Relaxed structures: RhIn

The amount of Ta in RhIn was varied, by putting it in place of one Rh atom in cells of 64, 32 and 16 atoms. In each cell the atoms and the lattice relaxed.

RhIn (Pm-3m), relaxed in revTPSS (VASP):
{"group": "Pm-3m", "cell": {"a": 3.194}, "sites": [["In", "1b", 0.5, 0.5, 0.5], ["Rh", "1a", 0, 0, 0]]}

Ta substituting for Rh in RhIn (Pm-3m), 3.12% Ta, relaxed in r2SCAN (our DFT code):
{"group": "Im-3m", "cell": {"a": 12.841}, "sites": [["In", "16f", 0.1273, 0.1273, 0.1273], ["In", "48k", 0.1248, 0.1248, 0.3748], ["Rh", "6b", 0, 0, 0.5], ["Rh", "8c", 0.25, 0.25, 0.25], ["Rh", "12d", 0, 0.25, 0.5], ["Rh", "12e", 0, 0, 0.2506], ["Rh", "24h", 0, 0.2515, 0.2515], ["Ta", "2a", 0, 0, 0]]}

Ta substituting for Rh in RhIn (Pm-3m), 3.12% Ta, relaxed in PBEsol (our DFT code):
{"group": "Im-3m", "cell": {"a": 12.779}, "sites": [["In", "16f", 0.1274, 0.1274, 0.1274], ["In", "48k", 0.1247, 0.1247, 0.3748], ["Rh", "6b", 0, 0, 0.5], ["Rh", "8c", 0.25, 0.25, 0.25], ["Rh", "12d", 0, 0.25, 0.5], ["Rh", "12e", 0, 0, 0.2502], ["Rh", "24h", 0, 0.2515, 0.2515], ["Ta", "2a", 0, 0, 0]]}

Ta substituting for Rh in RhIn (Pm-3m), 3.12% Ta, relaxed in HSE06 (our DFT code):
{"group": "Im-3m", "cell": {"a": 12.815}, "sites": [["In", "16f", 0.127, 0.127, 0.127], ["In", "48k", 0.1248, 0.1248, 0.3749], ["Rh", "6b", 0, 0, 0.5], ["Rh", "8c", 0.25, 0.25, 0.25], ["Rh", "12d", 0, 0.25, 0.5], ["Rh", "12e", 0, 0, 0.2522], ["Rh", "24h", 0, 0.2514, 0.2514], ["Ta", "2a", 0, 0, 0]]}

Ta substituting for Rh in RhIn (Pm-3m), 6.25% Ta, relaxed in r2SCAN (our DFT code):
{"group": "Fm-3m", "cell": {"a": 12.869}, "sites": [["In", "32f", 0.1244, 0.1244, 0.3756], ["In", "32f", 0.1278, 0.1278, 0.1278], ["Rh", "4b", 0, 0, 0.5], ["Rh", "8c", 0.25, 0.25, 0.25], ["Rh", "24d", 0, 0.25, 0.25], ["Rh", "24e", 0, 0, 0.2487], ["Ta", "4a", 0, 0, 0]]}

Ta substituting for Rh in RhIn (Pm-3m), 6.25% Ta, relaxed in PBEsol (our DFT code):
{"group": "Fm-3m", "cell": {"a": 12.806}, "sites": [["In", "32f", 0.1244, 0.1244, 0.3756], ["In", "32f", 0.1278, 0.1278, 0.1278], ["Rh", "4b", 0, 0, 0.5], ["Rh", "8c", 0.25, 0.25, 0.25], ["Rh", "24d", 0, 0.25, 0.25], ["Rh", "24e", 0, 0, 0.2485], ["Ta", "4a", 0, 0, 0]]}

Ta substituting for Rh in RhIn (Pm-3m), 6.25% Ta, relaxed in HSE06 (our DFT code):
{"group": "Fm-3m", "cell": {"a": 12.844}, "sites": [["In", "32f", 0.1244, 0.1244, 0.3756], ["In", "32f", 0.1274, 0.1274, 0.1274], ["Rh", "4b", 0, 0, 0.5], ["Rh", "8c", 0.25, 0.25, 0.25], ["Rh", "24d", 0, 0.25, 0.25], ["Rh", "24e", 0, 0, 0.2503], ["Ta", "4a", 0, 0, 0]]}

Ta substituting for Rh in RhIn (Pm-3m), 12.5% Ta, relaxed in r2SCAN (our DFT code):
{"group": "Pm-3m", "cell": {"a": 6.461}, "sites": [["In", "8g", 0.2543, 0.2543, 0.2543], ["Rh", "1b", 0.5, 0.5, 0.5], ["Rh", "3c", 0, 0.5, 0.5], ["Rh", "3d", 0, 0, 0.5], ["Ta", "1a", 0, 0, 0]]}

Ta substituting for Rh in RhIn (Pm-3m), 12.5% Ta, relaxed in PBEsol (our DFT code):
{"group": "Pm-3m", "cell": {"a": 6.428}, "sites": [["In", "8g", 0.2541, 0.2541, 0.2541], ["Rh", "1b", 0.5, 0.5, 0.5], ["Rh", "3c", 0, 0.5, 0.5], ["Rh", "3d", 0, 0, 0.5], ["Ta", "1a", 0, 0, 0]]}

Ta substituting for Rh in RhIn (Pm-3m), 12.5% Ta, relaxed in revTPSS (VASP):
{"group": "Pm-3m", "cell": {"a": 6.437}, "sites": [["In", "8g", 0.254, 0.254, 0.254], ["Rh", "1b", 0.5, 0.5, 0.5], ["Rh", "3c", 0, 0.5, 0.5], ["Rh", "3d", 0, 0, 0.5], ["Ta", "1a", 0, 0, 0]]}

Ta substituting for Rh in RhIn (Pm-3m), 12.5% Ta, relaxed in HSE06 (our DFT code):
{"group": "Pm-3m", "cell": {"a": 6.451}, "sites": [["In", "8g", 0.254, 0.254, 0.254], ["Rh", "1b", 0.5, 0.5, 0.5], ["Rh", "3c", 0, 0.5, 0.5], ["Rh", "3d", 0, 0, 0.5], ["Ta", "1a", 0, 0, 0]]}
